Relaxed structures: Ag2FeSiS4

One point defect at a time was put into Ag2FeSiS4: S vacancy (site 3 of 4); Ag interstitial. The perfect cell has 32 atoms. Its lattice was held, and the atoms relaxed.

Ag2FeSiS4 (Pc), spin-polarized, relaxed in PBEsol:
{"group": "Pc", "cell": {"a": 6.344, "b": 6.5, "c": 9.967, "beta": 129.33}, "sites": [["Ag", "2a", 0.0077, 0.1479, 0.0029], ["Ag", "2a", 0.7657, 0.3281, 0.2549], ["Fe", "2a", 0.2565, 0.3187, 0.7586], ["S", "2a", 0.1748, 0.3434, 0.2751], ["S", "2a", 0.3883, 0.134, 0.9925], ["S", "2a", 0.5919, 0.3147, 0.7342], ["S", "2a", 0.8559, 0.1981, 0.5215], ["Si", "2a", 0.5012, 0.1824, 0.5057]]}

A neutral S vacancy (site 3 of 4) in Ag2FeSiS4 (Pc), 32-atom cell, spin-polarized, relaxed in PBEsol:
31
Lattice="-6.3438 6.5001 0.0146 6.3438 6.5001 -0.0146 6.2997 0 -7.7236" pbc="T T T"
Ag 6.226 1.075 -7.612
Si 3.11 5.327 -7.641
Si 9.292 5.585 -7.624
S 5.275 5.358 -7.46
S 5.155 11.813 -7.476
Ag 9.295 8.156 -6.638
S 2.275 4.261 -5.96
S 8.521 4.488 -5.895
Ag 3.234 8.668 -5.732
Fe 6.29 10.913 -5.744
Fe 6.241 4.431 -5.639
S 5.709 8.693 -5.606
S 5.462 2.264 -5.494
Ag 3.128 5.493 -3.908
S -0.694 5.614 -3.894
S 2.133 1.413 -3.753
S 5.652 5.665 -3.817
Si -0.087 7.686 -3.787
Si 6.315 7.734 -3.783
Ag 3.13 12.109 -3.804
S 2.085 7.799 -3.649
S 5.391 8.615 -2.028
S -0.822 8.448 -1.909
Fe 3.182 2.086 -1.825
Ag 0.088 4.46 -1.779
Ag 0.004 10.86 -1.755
S 2.566 4.317 -1.673
Fe 3.097 8.531 -1.741
S 2.522 10.759 -1.705
Ag 0.973 7.135 -0.502
S -3.899 7.373 -0.019

A neutral Ag interstitial in Ag2FeSiS4 (Pc), 32-atom cell, spin-polarized, relaxed in PBEsol:
33
Lattice="-6.3438 6.5001 0.0146 6.3438 6.5001 -0.0146 6.2997 0 -7.7236" pbc="T T T"
Si 3.108 5.276 -7.68
Si 9.436 5.266 -7.716
S 8.776 7.314 -7.706
Ag 6.308 7.438 -7.7
S 5.251 5.195 -7.563
S 5.236 11.626 -7.566
Ag 6.325 0.85 -7.547
S 8.556 4.33 -5.997
S 2.217 4.438 -5.92
Ag 3.202 8.437 -5.78
Ag 3.209 2.163 -5.748
Fe 6.296 4.425 -5.742
Fe 6.283 10.917 -5.712
S 5.674 2.255 -5.57
S 5.685 8.708 -5.553
Ag 3.301 12.516 -4.521
Ag 3.186 5.564 -3.899
S 5.667 5.598 -3.939
S -0.624 5.687 -3.909
Si 6.306 7.63 -3.773
Si -0.037 7.761 -3.762
Ag 4.16 10.072 -3.707
S 2.086 1.388 -3.623
S 2.106 7.803 -3.622
S 5.437 8.426 -1.966
S -0.918 8.578 -2.002
Ag 0.044 4.3 -1.873
Ag 0.09 10.893 -1.914
Fe 3.16 2.11 -1.805
S 2.513 4.289 -1.792
Fe 3.127 8.509 -1.742
S 2.529 10.717 -1.731
S -3.862 7.319 -0.08
